Relaxed structures: Y2Au2Zn3

In Y2Au2Zn3, a fraction x of the Zn atoms was replaced by Hg. Every composition used one cell of 7 atoms with 3 of these sites, and the atoms and the lattice relaxed.

Y2Au2Zn3 (C2/m), relaxed in PBEsol:
{"group": "C2/m", "cell": {"a": 9.816, "b": 4.442, "c": 6.516, "beta": 110.49}, "sites": [["Au", "4i", 0.1515, 0.5, 0.2276], ["Y", "4i", 0.1478, 0.5, 0.7662], ["Zn", "2a", 0, 0, 0], ["Zn", "4i", 0.1007, 0, 0.4233]]}

Y2Au2Zn3 (C2/m), relaxed in HSE06:
{"group": "C2/m", "cell": {"a": 9.921, "b": 4.517, "c": 6.626, "beta": 110.17}, "sites": [["Au", "4i", 0.1519, 0.5, 0.2267], ["Y", "4i", 0.1473, 0.5, 0.7691], ["Zn", "2a", 0, 0, 0], ["Zn", "4i", 0.1039, 0, 0.4252]]}

Y2Au2Zn3 (C2/m), relaxed in HSE12:
{"group": "C2/m", "cell": {"a": 9.915, "b": 4.519, "c": 6.632, "beta": 110.28}, "sites": [["Au", "4i", 0.1511, 0.5, 0.2256], ["Y", "4i", 0.1474, 0.5, 0.7689], ["Zn", "2a", 0, 0, 0], ["Zn", "4i", 0.1048, 0, 0.4259]]}

Y2Au2Zn2Hg (C2/m), relaxed in PBEsol:
{"group": "C2/m", "cell": {"a": 9.772, "b": 4.536, "c": 6.542, "beta": 106.34}, "sites": [["Au", "4i", 0.1695, 0.5, 0.25], ["Hg", "2a", 0, 0, 0], ["Y", "4i", 0.1404, 0.5, 0.7723], ["Zn", "4i", 0.1026, 0, 0.4271]]}

Y2Au2Zn2Hg (C2/m), relaxed in HSE06:
{"group": "C2/m", "cell": {"a": 9.843, "b": 4.62, "c": 6.662, "beta": 106.43}, "sites": [["Au", "4i", 0.1699, 0.5, 0.2487], ["Hg", "2a", 0, 0, 0], ["Y", "4i", 0.1406, 0.5, 0.7763], ["Zn", "4i", 0.1042, 0, 0.4262]]}

Y2Au2Zn2Hg (C2/m), relaxed in HSE12:
{"group": "C2/m", "cell": {"a": 9.834, "b": 4.62, "c": 6.669, "beta": 106.61}, "sites": [["Au", "4i", 0.1697, 0.5, 0.2484], ["Hg", "2a", 0, 0, 0], ["Y", "4i", 0.1406, 0.5, 0.7764], ["Zn", "4i", 0.1044, 0, 0.4261]]}

Y2Au2ZnHg2 (Cm), relaxed in PBEsol:
{"group": "Cm", "cell": {"a": 9.912, "b": 4.528, "c": 6.831, "beta": 107.0}, "sites": [["Au", "2a", 0.1602, 0.5, 0.2307], ["Au", "2a", 0.3231, 0, 0.774], ["Hg", "2a", 0.4031, 0.5, 0.5654], ["Hg", "2a", 0.4984, 0.5, 0.0092], ["Y", "2a", 0.1373, 0.5, 0.7741], ["Y", "2a", 0.3572, 0, 0.22], ["Zn", "2a", 0.1209, 0, 0.4265]]}

Y2Au2ZnHg2 (Cm), relaxed in HSE06:
{"group": "Cm", "cell": {"a": 9.949, "b": 4.631, "c": 6.915, "beta": 106.95}, "sites": [["Au", "2a", 0.1616, 0.5, 0.2305], ["Au", "2a", 0.3218, 0, 0.7726], ["Hg", "2a", 0.402, 0.5, 0.5675], ["Hg", "2a", 0.499, 0.5, 0.0093], ["Y", "2a", 0.1377, 0.5, 0.7779], ["Y", "2a", 0.3578, 0, 0.2177], ["Zn", "2a", 0.1201, 0, 0.4244]]}

Y2Au2ZnHg2 (Cm), relaxed in HSE12:
{"group": "Cm", "cell": {"a": 9.94, "b": 4.635, "c": 6.911, "beta": 107.03}, "sites": [["Au", "2a", 0.1612, 0.5, 0.2308], ["Au", "2a", 0.3222, 0, 0.7724], ["Hg", "2a", 0.4017, 0.5, 0.5677], ["Hg", "2a", 0.4995, 0.5, 0.0092], ["Y", "2a", 0.1378, 0.5, 0.7778], ["Y", "2a", 0.3577, 0, 0.2178], ["Zn", "2a", 0.1199, 0, 0.4243]]}

Y2Au2Hg3 (C2/m), relaxed in PBEsol:
{"group": "C2/m", "cell": {"a": 9.795, "b": 4.513, "c": 7.301, "beta": 107.72}, "sites": [["Au", "4i", 0.1713, 0.5, 0.1944], ["Hg", "2a", 0, 0, 0], ["Hg", "4i", 0.1211, 0, 0.4328], ["Y", "4i", 0.1333, 0.5, 0.7768]]}

Y2Au2Hg3 (C2/m), relaxed in HSE06:
{"group": "C2/m", "cell": {"a": 9.848, "b": 4.577, "c": 7.461, "beta": 108.44}, "sites": [["Au", "4i", 0.1708, 0.5, 0.1921], ["Hg", "2a", 0, 0, 0], ["Hg", "4i", 0.1221, 0, 0.4337], ["Y", "4i", 0.1334, 0.5, 0.7771]]}

Y2Au2Hg3 (C2/m), relaxed in HSE12:
{"group": "C2/m", "cell": {"a": 9.824, "b": 4.587, "c": 7.45, "beta": 108.54}, "sites": [["Au", "4i", 0.1703, 0.5, 0.1922], ["Hg", "2a", 0, 0, 0], ["Hg", "4i", 0.1221, 0, 0.4334], ["Y", "4i", 0.1334, 0.5, 0.7764]]}
